Crystal record: Cu2TeSe3 (Cc)

The starting structure is a calculated one from the Alexandria database (agm002207809).

r2SCAN: meta-GGA DFT (our DFT code), gave the structure
HSE06: hybrid DFT (our DFT code), relaxed for itself
PBEsol: plane-wave DFT (our DFT code), relaxed for itself

Computing times, on virtual CPUs of a shared AMD EPYC server
Method | k-points | One run
r2SCAN (our DFT code) | 5×5×4 | 1.7 min on 2 CPUs
r2SCAN (GPAW) | 5×5×4 | not given
PBEsol (our DFT code) | 5×5×4 | 2.2 min on 1 CPU
TM (VASP) | 5×5×4 | not given
r2SCAN+SOC (our DFT code) | 5×5×4 | 2.7 min on 4 CPUs
HSE06 (our DFT code) | 5×5×4 | 95 s on 8 CPUs
HSE12 (our DFT code) | 3×3×2 | 2.2 min on 2 CPUs
One run is the wall time to compute the 12-atom cell from scratch, at fixed geometry with those k-points, plus any analysis of its bands, orbitals and charges, which differs between methods. Semilocal runs correct the energies, forces and stresses of HSE12 (our DFT code) for a coarse k-mesh, and a single run's time leaves them out.

Spin-orbit coupling is left out of the properties listed below, though the crystal holds Te.

The crystal is monoclinic (Cc). Its primitive cell in POSCAR format:
Cu2TeSe3
1.0
-3.3867 -5.7801 -0.0141
-3.3867 5.7801 -0.0141
2.554 0 -7.1393
Cu Se Te
4 6 2
Direct
0.9396 0.0571 0.9981
0.0571 0.9396 0.4981
0.7838 0.3043 0.5155
0.3043 0.7838 0.0155
0.3026 0.4235 0.0385
0.4235 0.3026 0.5385
0.0079 0.8009 0.1551
0.8009 0.0079 0.6551
0.1269 0.6969 0.6796
0.6969 0.1269 0.1796
0.6385 0.3739 0.9694
0.3739 0.6385 0.4694

Cu has 4 Se at 2.39 to 2.52 Å; Te has 3 Se at 2.55 to 2.62 Å.

Property | Method and value
Band gap (eV) | r2SCAN gives 0.53, HSE06 gives 1.40, PBEsol gives 0.26
Formation energy (eV/atom) | r2SCAN gives −0.083, HSE06 gives −0.137, PBEsol gives −0.032
Volume per atom (Å³) | r2SCAN gives 23.33, HSE06 gives 23.66, PBEsol gives 22.17
Bulk modulus (GPa) | PBEsol gives 43
Harmonic-mean electron mass (m_e) | r2SCAN gives 0.494
Harmonic-mean hole mass (m_e) | r2SCAN gives 0.84

In r2SCAN the gap is indirect; the valence edge is mainly Se p and Cu d. The hybrid HSE12 in our DFT code disagrees on the harmonic-mean hole mass, giving 1.28 m_e.

At 0 K, PBEsol finds no imaginary vibration at the zone centre.